Relaxed structures: Ru2B3

The amount of Ga in Ru2B3 was varied, by putting it in place of one B atom (3-fold site) in cells of 70, 40 and 10 atoms. In each cell the atoms and the lattice relaxed.

Ru2B3 (P63/mmc), relaxed in optB88-vdW (VASP):
{"group": "P6_3/mmc", "cell": {"a": 2.925, "c": 12.844}, "sites": [["B", "2c", "1/3", "2/3", 0.25], ["B", "4f", "1/3", "2/3", 0.0303], ["Ru", "4f", "1/3", "2/3", 0.64]]}

Ru2B3 (P63/mmc), relaxed in revTPSS (VASP):
{"group": "P6_3/mmc", "cell": {"a": 2.891, "c": 12.794}, "sites": [["B", "2c", "1/3", "2/3", 0.25], ["B", "4f", "1/3", "2/3", 0.0305], ["Ru", "4f", "1/3", "2/3", 0.6401]]}

Ga substituting for B (3-fold site) in Ru2B3 (P63/mmc), 2.38% Ga, relaxed in r2SCAN (our DFT code):
{"group": "P3", "cell": {"a": 7.739, "c": 12.81}, "sites": [["B", "1a", 0, 0, 0.2444], ["B", "1a", 0, 0, 0.4682], ["B", "1b", "1/3", "2/3", 0.531], ["B", "1b", "1/3", "2/3", 0.7487], ["B", "1b", "1/3", "2/3", 0.9694], ["B", "3d", 0.0476, 0.2377, 0.5308], ["B", "3d", 0.0479, 0.2381, 0.749], ["B", "3d", 0.053, 0.2625, 0.9651], ["B", "3d", 0.1423, 0.7106, 0.2527], ["B", "3d", 0.1428, 0.7149, 0.4696], ["B", "3d", 0.1432, 0.7117, 0.0306], ["B", "3d", 0.428, 0.1418, 0.4696], ["B", "3d", 0.433, 0.1414, 0.0307], ["B", "3d", 0.4333, 0.1429, 0.2525], ["B", "3d", 0.474, 0.3772, 0.9688], ["B", "3d", 0.4751, 0.3791, 0.7486], ["B", "3d", 0.4758, 0.3804, 0.5311], ["Ga", "1a", 0, 0, 0.0357], ["Ru", "1a", 0, 0, 0.6378], ["Ru", "1a", 0, 0, 0.8533], ["Ru", "1b", "1/3", "2/3", 0.1408], ["Ru", "1b", "1/3", "2/3", 0.3613], ["Ru", "3d", 0.0479, 0.2383, 0.361], ["Ru", "3d", 0.0527, 0.261, 0.145], ["Ru", "3d", 0.1427, 0.7142, 0.6395], ["Ru", "3d", 0.1432, 0.712, 0.8587], ["Ru", "3d", 0.4286, 0.1424, 0.6395], ["Ru", "3d", 0.4318, 0.1423, 0.8588], ["Ru", "3d", 0.4722, 0.3741, 0.1403], ["Ru", "3d", 0.4757, 0.3797, 0.3611]]}

Ga substituting for B (3-fold site) in Ru2B3 (P63/mmc), 2.38% Ga, relaxed in PBEsol (our DFT code):
{"group": "P3", "cell": {"a": 7.696, "c": 12.789}, "sites": [["B", "1a", 0, 0, 0.2447], ["B", "1a", 0, 0, 0.4681], ["B", "1c", "2/3", "1/3", 0.5312], ["B", "1c", "2/3", "1/3", 0.7486], ["B", "1c", "2/3", "1/3", 0.9692], ["B", "3d", 0.0955, 0.4758, 0.5312], ["B", "3d", 0.0961, 0.4751, 0.7486], ["B", "3d", 0.0969, 0.4739, 0.9687], ["B", "3d", 0.1414, 0.7083, 0.0308], ["B", "3d", 0.1417, 0.7137, 0.4695], ["B", "3d", 0.143, 0.7094, 0.2526], ["B", "3d", 0.2377, 0.1901, 0.5308], ["B", "3d", 0.2382, 0.1903, 0.749], ["B", "3d", 0.2627, 0.2096, 0.9649], ["B", "3d", 0.4279, 0.1428, 0.4695], ["B", "3d", 0.4316, 0.143, 0.0308], ["B", "3d", 0.432, 0.1422, 0.2528], ["Ga", "1a", 0, 0, 0.0353], ["Ru", "1a", 0, 0, 0.6379], ["Ru", "1a", 0, 0, 0.8532], ["Ru", "1c", "2/3", "1/3", 0.141], ["Ru", "1c", "2/3", "1/3", 0.3613], ["Ru", "3d", 0.096, 0.4756, 0.3611], ["Ru", "3d", 0.0982, 0.4721, 0.1405], ["Ru", "3d", 0.1424, 0.7137, 0.6396], ["Ru", "3d", 0.1424, 0.7106, 0.8586], ["Ru", "3d", 0.2384, 0.1904, 0.3608], ["Ru", "3d", 0.261, 0.2083, 0.1452], ["Ru", "3d", 0.4284, 0.1427, 0.6396], ["Ru", "3d", 0.4312, 0.143, 0.8585]]}

Ga substituting for B (3-fold site) in Ru2B3 (P63/mmc), 2.38% Ga, relaxed in HSE06 (our DFT code):
{"group": "P3", "cell": {"a": 7.688, "c": 12.756}, "sites": [["B", "1a", 0, 0, 0.0316], ["B", "1a", 0, 0, 0.2514], ["B", "1a", 0, 0, 0.4682], ["B", "1b", "1/3", "2/3", 0.5326], ["B", "1b", "1/3", "2/3", 0.7546], ["B", "3d", 0.0438, 0.8089, 0.7472], ["B", "3d", 0.045, 0.8098, 0.9684], ["B", "3d", 0.0481, 0.8094, 0.5313], ["B", "3d", 0.1234, 0.4036, 0.0361], ["B", "3d", 0.1432, 0.4285, 0.251], ["B", "3d", 0.1433, 0.4289, 0.4683], ["B", "3d", 0.4289, 0.2864, 0.4681], ["B", "3d", 0.4294, 0.2876, 0.2515], ["B", "3d", 0.4302, 0.2895, 0.0322], ["B", "3d", 0.4747, 0.0996, 0.9684], ["B", "3d", 0.475, 0.0946, 0.5313], ["B", "3d", 0.4763, 0.0999, 0.7474], ["Ga", "1b", "1/3", "2/3", 0.9643], ["Ru", "1a", 0, 0, 0.6386], ["Ru", "1a", 0, 0, 0.8593], ["Ru", "1b", "1/3", "2/3", 0.1465], ["Ru", "1b", "1/3", "2/3", 0.3623], ["Ru", "3d", 0.0452, 0.8097, 0.1413], ["Ru", "3d", 0.0475, 0.8093, 0.3606], ["Ru", "3d", 0.1255, 0.4062, 0.8549], ["Ru", "3d", 0.1428, 0.4281, 0.6388], ["Ru", "3d", 0.4293, 0.287, 0.6388], ["Ru", "3d", 0.4314, 0.2924, 0.8598], ["Ru", "3d", 0.4758, 0.0953, 0.3606], ["Ru", "3d", 0.4758, 0.0985, 0.1411]]}

Ga substituting for B (3-fold site) in Ru2B3 (P63/mmc), 4.17% Ga, relaxed in r2SCAN (our DFT code):
{"group": "P3m1", "cell": {"a": 5.87, "c": 12.868}, "sites": [["B", "1a", 0, 0, 0.2482], ["B", "1a", 0, 0, 0.4691], ["B", "1c", "2/3", "1/3", 0.5313], ["B", "1c", "2/3", "1/3", 0.7475], ["B", "1c", "2/3", "1/3", 0.9684], ["B", "3d", 0.0008, 0.5004, 0.47], ["B", "3d", 0.1657, 0.3314, 0.7475], ["B", "3d", 0.1665, 0.333, 0.531], ["B", "3d", 0.1825, 0.3649, 0.9645], ["B", "3d", 0.5001, 0.0003, 0.0311], ["B", "3d", 0.501, 0.0021, 0.2548], ["Ga", "1a", 0, 0, 0.0319], ["Ru", "1a", 0, 0, 0.6371], ["Ru", "1a", 0, 0, 0.8514], ["Ru", "1c", "2/3", "1/3", 0.1408], ["Ru", "1c", "2/3", "1/3", 0.3618], ["Ru", "3d", 0, 0.5, 0.6391], ["Ru", "3d", 0.0005, 0.5003, 0.8575], ["Ru", "3d", 0.1661, 0.3323, 0.3622], ["Ru", "3d", 0.1757, 0.3513, 0.1463]]}

Ga substituting for B (3-fold site) in Ru2B3 (P63/mmc), 4.17% Ga, relaxed in PBEsol (our DFT code):
{"group": "P3m1", "cell": {"a": 5.837, "c": 12.847}, "sites": [["B", "1a", 0, 0, 0.2486], ["B", "1a", 0, 0, 0.4691], ["B", "1c", "2/3", "1/3", 0.5314], ["B", "1c", "2/3", "1/3", 0.7475], ["B", "1c", "2/3", "1/3", 0.9683], ["B", "3d", 0.0008, 0.5004, 0.4699], ["B", "3d", 0.1658, 0.3317, 0.7474], ["B", "3d", 0.1665, 0.3331, 0.5311], ["B", "3d", 0.1827, 0.3654, 0.9643], ["B", "3d", 0.5002, 0.0005, 0.0314], ["B", "3d", 0.5012, 0.0024, 0.2547], ["Ga", "1a", 0, 0, 0.0316], ["Ru", "1a", 0, 0, 0.6372], ["Ru", "1a", 0, 0, 0.8513], ["Ru", "1c", "2/3", "1/3", 0.141], ["Ru", "1c", "2/3", "1/3", 0.3618], ["Ru", "3d", 0, 0.5, 0.6392], ["Ru", "3d", 0.0002, 0.5001, 0.8573], ["Ru", "3d", 0.1661, 0.3323, 0.3621], ["Ru", "3d", 0.1756, 0.3511, 0.1466]]}

Ga substituting for B (3-fold site) in Ru2B3 (P63/mmc), 4.17% Ga, relaxed in HSE06 (our DFT code):
{"group": "P3m1", "cell": {"a": 5.831, "c": 12.814}, "sites": [["B", "1a", 0, 0, 0.2484], ["B", "1a", 0, 0, 0.4685], ["B", "1c", "2/3", "1/3", 0.5322], ["B", "1c", "2/3", "1/3", 0.7471], ["B", "1c", "2/3", "1/3", 0.9672], ["B", "3d", 0.001, 0.5005, 0.4692], ["B", "3d", 0.1657, 0.3313, 0.7474], ["B", "3d", 0.1665, 0.333, 0.532], ["B", "3d", 0.1826, 0.3653, 0.963], ["B", "3d", 0.5, 0.0001, 0.032], ["B", "3d", 0.5011, 0.0022, 0.2551], ["Ga", "1a", 0, 0, 0.0323], ["Ru", "1a", 0, 0, 0.6371], ["Ru", "1a", 0, 0, 0.8518], ["Ru", "1c", "2/3", "1/3", 0.1405], ["Ru", "1c", "2/3", "1/3", 0.362], ["Ru", "3d", 0.0001, 0.5, 0.639], ["Ru", "3d", 0.0004, 0.5002, 0.8575], ["Ru", "3d", 0.1662, 0.3323, 0.3625], ["Ru", "3d", 0.1758, 0.3516, 0.1465]]}

Ga substituting for B (3-fold site) in Ru2B3 (P63/mmc), 16.7% Ga, relaxed in r2SCAN (our DFT code):
10
Lattice="2.9634 0 0 -1.4817 2.5664 0 0 0 13.5312" pbc="T T T"
Ga 0 1.711 0.464
Ru 1.482 0.855 2.302
B 0 1.711 3.636
Ru 1.482 0.855 5.06
B 0 1.711 6.431
B 1.482 0.855 7.224
Ru 0 1.711 8.601
B 1.482 0.855 9.974
Ru 0 1.711 11.388
B 1.482 0.855 12.576

Ga substituting for B (3-fold site) in Ru2B3 (P63/mmc), 16.7% Ga, relaxed in PBEsol (our DFT code):
10
Lattice="2.9435 0 0 -1.4717 2.5491 0 0 0 13.5301" pbc="T T T"
Ga 0 1.699 0.465
Ru 1.472 0.85 2.309
B 0 1.699 3.64
Ru 1.472 0.85 5.06
B 0 1.699 6.43
B 1.472 0.85 7.224
Ru 0 1.699 8.598
B 1.472 0.85 9.971
Ru 0 1.699 11.378
B 1.472 0.85 12.576

Ga substituting for B (3-fold site) in Ru2B3 (P63/mmc), 16.7% Ga, relaxed in optB88-vdW (VASP):
10
Lattice="2.9795 0 0 -1.4897 2.5803 0 0 0 13.6425" pbc="T T T"
Ga 0 1.72 0.469
Ru 1.49 0.86 2.331
B 0 1.72 3.669
Ru 1.49 0.86 5.105
B 0 1.72 6.492
B 1.49 0.86 7.279
Ru 0 1.72 8.67
B 1.49 0.86 10.05
Ru 0 1.72 11.475
B 1.49 0.86 12.674

Ga substituting for B (3-fold site) in Ru2B3 (P63/mmc), 16.7% Ga, relaxed in revTPSS (VASP):
10
Lattice="2.9401 0 0 -1.4701 2.5462 0 0 0 13.5823" pbc="T T T"
Ga 0 1.697 0.463
Ru 1.47 0.849 2.316
B 0 1.697 3.653
Ru 1.47 0.849 5.075
B 0 1.697 6.458
B 1.47 0.849 7.246
Ru 0 1.697 8.632
B 1.47 0.849 10.01
Ru 0 1.697 11.422
B 1.47 0.849 12.636

Ga substituting for B (3-fold site) in Ru2B3 (P63/mmc), 16.7% Ga, relaxed in HSE06 (our DFT code):
10
Lattice="2.9448 0 0 -1.4724 2.5502 0 0 0 13.4832" pbc="T T T"
Ga 0 1.7 0.475
Ru 1.472 0.85 2.3
B 0 1.7 3.626
Ru 1.472 0.85 5.047
B 0 1.7 6.391
B 1.472 0.85 7.202
Ru 0 1.7 8.567
B 1.472 0.85 9.934
Ru 0 1.7 11.344
B 1.472 0.85 12.529
